Crystal record: Mn3FeAu8Zn4 (Pm-3m)

This crystal was derived from MnAu2Zn (Fm-3m) by replacing 25% of the Mn by Fe in an ordered pattern.

Method
VASP relaxed the cell in PBEsol, with PBE PAW potentials (Mn_pv, Fe, Zn, Au), a 500 eV cutoff, Gaussian smearing of 0.1 eV. A copy was also relaxed with the machine-learned potential MACE-MPA-0.

Computing times, on virtual CPUs of a shared Intel Xeon server
Method | k-points | One run
PBEsol (VASP) | 5×5×5 | not given
MS2 (GPAW) | 5×5×5 | 29 min on 8 CPUs
MACE-MPA-0 | n/a | under 1 s on 1 CPU
PBEsol+DMFT (w2dynamics) | 6×6×6 | not given
One run is the wall time to compute the 16-atom cell from scratch, at fixed geometry with those k-points, plus any analysis of its bands, orbitals and charges, which differs between methods. DMFT's k-points and times are for primitive cells, which can have fewer atoms, and one run covers its bands and all the iterations of its loop.

The formation energy's elemental references include antiferromagnetic fcc Mn. The orbital moments come from the runs for the magnetic anisotropy, which add spin-orbit coupling to each method's collinear density on a finer k-mesh than the one listed (in the first method, 7×7×7), with the spins along a cube axis. The element is Mn. Such a moment is a mean over its atoms, is positive along an atom's spin, and counts only what lies near the atom, in a way that differs between programs. In tests, PBEsol's were about right for Ni, but 25 to 40% below the measured ones for Fe and Co. Bulk Mn3FeAu8Zn4 was computed with parallel spins. At its relaxed geometry under PBEsol, the lower of two antiparallel starts ends about 60 meV per magnetic atom higher, and no other order was tried.

Structure
data_Mn3FeAu8Zn4
_symmetry_space_group_name_H-M 'Pm-3m'
_symmetry_Int_Tables_number 221
_cell_length_a 6.25
_cell_length_b 6.25
_cell_length_c 6.25
_cell_angle_alpha 90
_cell_angle_beta 90
_cell_angle_gamma 90
loop_
_atom_site_label
_atom_site_fract_x
_atom_site_fract_y
_atom_site_fract_z
Fe1 0 0 0
Mn1 0 0.5 0.5
Zn1 0.5 0.5 0.5
Zn2 0 0 0.5
Au1 0.2475 0.2475 0.2475

Stability
At 0 K, MACE-MPA-0 finds no imaginary vibration at the zone centre.

Properties
Property | PBEsol | MACE-MPA-0
Formation energy (eV/atom) | −0.083 | −0.123
Spin moment per atom (μB) | 0.91 | n/a
Volume per atom (Å³) | 15.26 | 16.25
Orbital moment of the most magnetic element (μB) | −0.020 | n/a

It has no band gap in PBEsol. Dynamical mean-field theory (PBEsol+DMFT in w2dynamics; U = 6.6 eV and J = 0.82 eV on Fe d; U = 6 eV and J = 0.76 eV on Mn d) describes the paramagnet at 600 K. Such results depend on U and J. The paramagnet is a metal whose carriers scatter strongly off the large moments of Fe and Mn, so no mass enhancement is given. It has unscreened d moments of up to 3.7 μB.